Relaxed structures: Mg2YAu

Films of Mg2YAu were cut with (001), (010), (100) or (110) faces. Each has the bulk's composition, and bare surfaces. Indices refer to the conventional cell of the ordered crystal (Cmcm). The in-plane lattice was held at the bulk's, and all atoms relaxed.

Mg2YAu (Cmcm), relaxed in PBEsol:
{"group": "Cmcm", "cell": {"a": 4.346, "b": 10.191, "c": 8.045}, "sites": [["Au", "4c", 0, 0.2329, 0.25], ["Mg", "8f", 0, 0.3537, 0.555], ["Y", "4c", 0, 0.0592, 0.75]]}

The (001) surface of Mg2YAu (Cmcm), 12.0 Å film, relaxed in r2SCAN:
12
Lattice="5.604 0.0392 0 -1.7324 4.0127 0 0 0 24.1469" pbc="T T F"
Mg 0.57 2.626 6.56
Au 2.224 0.96 7.933
Y 3.323 3.815 8.164
Mg 0.524 2.606 9.636
Mg 3.302 1.425 10.488
Y 0.517 0.223 12.073
Au 1.651 3.093 12.073
Mg 3.302 1.425 13.659
Mg 0.524 2.606 14.511
Y 3.323 3.815 15.983
Au 2.224 0.96 16.214
Mg 0.57 2.626 17.587

The (001) surface of Mg2YAu (Cmcm), 12.0 Å film, relaxed in PBEsol:
12
Lattice="5.5397 0.0248 0 -1.7226 3.99 0 0 0 24.1469" pbc="T T F"
Mg 0.532 2.597 6.57
Au 2.204 0.951 7.951
Y 3.271 3.779 8.184
Mg 0.502 2.584 9.643
Mg 3.28 1.416 10.497
Y 0.526 0.227 12.073
Au 1.63 3.07 12.073
Mg 3.28 1.416 13.65
Mg 0.502 2.584 14.504
Y 3.271 3.779 15.963
Au 2.204 0.951 16.196
Mg 0.532 2.597 17.577

The (010) surface of Mg2YAu (Cmcm), 15.2 Å film, relaxed in r2SCAN:
24
Lattice="8.0683 0 0 0 4.3707 0 0 0 27.0157" pbc="T T F"
Y 2.017 0 6.58
Mg 4.539 2.185 7.296
Mg 7.563 2.185 7.296
Au 6.051 0 8.141
Au 2.017 2.185 8.437
Mg 0.439 0 9.43
Mg 3.595 0 9.43
Y 6.051 2.185 10.334
Y 2.017 2.185 11.515
Mg 4.47 0 12.449
Mg 7.632 0 12.449
Au 6.051 2.185 13.33
Au 2.017 0 13.686
Mg 0.436 2.185 14.567
Mg 3.598 2.185 14.567
Y 6.051 0 15.501
Y 2.017 0 16.682
Mg 4.473 2.185 17.586
Mg 7.629 2.185 17.586
Au 6.051 0 18.579
Au 2.017 2.185 18.875
Mg 0.505 0 19.719
Mg 3.529 0 19.719
Y 6.051 2.185 20.436

The (010) surface of Mg2YAu (Cmcm), 15.2 Å film, relaxed in PBEsol:
24
Lattice="8.0444 0 0 0 4.346 0 0 0 27.0157" pbc="T T F"
Y 2.011 0 6.661
Mg 4.518 2.173 7.339
Mg 7.549 2.173 7.339
Au 6.033 0 8.206
Au 2.011 2.173 8.508
Mg 0.439 0 9.489
Mg 3.583 0 9.489
Y 6.033 2.173 10.352
Y 2.011 2.173 11.555
Mg 4.457 0 12.447
Mg 7.609 0 12.447
Au 6.033 2.173 13.328
Au 2.011 0 13.688
Mg 0.435 2.173 14.569
Mg 3.587 2.173 14.569
Y 6.033 0 15.461
Y 2.011 0 16.664
Mg 4.462 2.173 17.527
Mg 7.605 2.173 17.527
Au 6.033 0 18.508
Au 2.011 2.173 18.809
Mg 0.496 0 19.676
Mg 3.526 0 19.676
Y 6.033 2.173 20.354

The (100) surface of Mg2YAu (Cmcm), 10.9 Å film, relaxed in r2SCAN:
40
Lattice="10.321 0 0 0 8.0683 0 0 0 21.7564" pbc="T T F"
Mg 8.777 0.407 6.515
Mg 8.777 3.627 6.515
Mg 1.544 4.441 6.515
Mg 1.544 7.662 6.515
Au 2.779 2.017 6.667
Y 5.691 2.017 6.731
Y 4.63 6.051 6.731
Au 7.542 6.051 6.667
Y 0.584 2.017 8.643
Y 9.737 6.051 8.643
Au 7.933 2.017 8.684
Au 2.388 6.051 8.684
Mg 3.644 0.42 8.762
Mg 3.644 3.614 8.762
Mg 6.677 4.454 8.762
Mg 6.677 7.648 8.762
Mg 8.819 0.455 10.878
Au 2.71 2.017 10.878
Y 5.748 2.017 10.878
Mg 8.819 3.579 10.878
Mg 1.502 4.49 10.878
Y 4.573 6.051 10.878
Au 7.611 6.051 10.878
Mg 1.502 7.613 10.878
Mg 3.644 0.42 12.994
Mg 3.644 3.614 12.994
Mg 6.677 4.454 12.994
Mg 6.677 7.648 12.994
Y 0.584 2.017 13.114
Au 7.933 2.017 13.072
Au 2.388 6.051 13.072
Y 9.737 6.051 13.114
Y 5.691 2.017 15.026
Y 4.63 6.051 15.026
Au 2.779 2.017 15.089
Au 7.542 6.051 15.089
Mg 8.777 0.407 15.241
Mg 8.777 3.627 15.241
Mg 1.544 4.441 15.241
Mg 1.544 7.662 15.241

The (100) surface of Mg2YAu (Cmcm), 10.9 Å film, relaxed in PBEsol:
40
Lattice="10.1915 0 0 0 8.0444 0 0 0 21.7564" pbc="T T F"
Mg 8.674 0.41 6.53
Mg 8.674 3.612 6.53
Mg 1.518 4.432 6.53
Mg 1.518 7.634 6.53
Au 2.744 2.011 6.685
Au 7.448 6.033 6.685
Y 5.625 2.011 6.752
Y 4.566 6.033 6.752
Y 0.589 2.011 8.651
Au 7.832 2.011 8.695
Au 2.359 6.033 8.695
Y 9.603 6.033 8.651
Mg 3.611 0.422 8.777
Mg 3.611 3.601 8.777
Mg 6.581 4.444 8.777
Mg 6.581 7.623 8.777
Mg 8.724 0.456 10.878
Au 2.671 2.011 10.878
Y 5.688 2.011 10.878
Mg 8.724 3.566 10.878
Mg 1.467 4.478 10.878
Y 4.503 6.033 10.878
Au 7.52 6.033 10.878
Mg 1.467 7.589 10.878
Mg 3.611 0.422 12.979
Mg 3.611 3.601 12.979
Mg 6.581 4.444 12.979
Mg 6.581 7.623 12.979
Y 0.589 2.011 13.106
Au 7.832 2.011 13.062
Au 2.359 6.033 13.062
Y 9.603 6.033 13.106
Y 5.625 2.011 15.004
Y 4.566 6.033 15.004
Au 2.744 2.011 15.072
Au 7.448 6.033 15.072
Mg 8.674 0.41 15.227
Mg 8.674 3.612 15.227
Mg 1.518 4.432 15.227
Mg 1.518 7.634 15.227

The (110) surface of Mg2YAu (Cmcm), 12.1 Å film, relaxed in r2SCAN:
24
Lattice="8.0683 0 0 0 5.604 0 0 0 23.8814" pbc="T T F"
Mg 4.431 5.137 6.532
Mg 7.671 5.137 6.532
Au 2.017 4.193 7.142
Y 6.051 2.361 7.842
Y 2.017 1.366 8.163
Au 6.051 5.208 8.821
Mg 0.439 4.088 9.386
Mg 3.596 4.088 9.386
Mg 4.468 1.287 10.548
Mg 7.635 1.287 10.548
Au 2.017 0.146 10.99
Y 6.051 4.078 11.667
Y 2.017 2.966 12.215
Au 6.051 1.294 12.892
Mg 0.434 0.152 13.333
Mg 3.601 0.152 13.333
Mg 4.473 2.956 14.495
Mg 7.63 2.956 14.495
Au 2.017 1.835 15.06
Y 6.051 0.074 15.718
Y 2.017 4.682 16.04
Au 6.051 2.851 16.74
Mg 0.397 1.907 17.349
Mg 3.637 1.907 17.349

The (110) surface of Mg2YAu (Cmcm), 12.1 Å film, relaxed in PBEsol:
24
Lattice="8.0444 0 0 0 5.5397 0 0 0 23.8814" pbc="T T F"
Mg 4.415 5.083 6.548
Mg 7.652 5.083 6.548
Au 2.011 4.099 7.164
Y 6.033 2.331 7.864
Y 2.011 1.309 8.201
Au 6.033 5.139 8.84
Mg 0.437 4.015 9.408
Mg 3.585 4.015 9.408
Mg 4.456 1.278 10.55
Mg 7.611 1.278 10.55
Au 2.011 0.138 10.999
Y 6.033 4.039 11.662
Y 2.011 2.923 12.22
Au 6.033 1.286 12.882
Mg 0.434 0.145 13.331
Mg 3.588 0.145 13.331
Mg 4.46 2.948 14.474
Mg 7.607 2.948 14.474
Au 2.011 1.823 15.041
Y 6.033 0.114 15.68
Y 2.011 4.631 16.018
Au 6.033 2.864 16.717
Mg 0.393 1.88 17.334
Mg 3.629 1.88 17.334
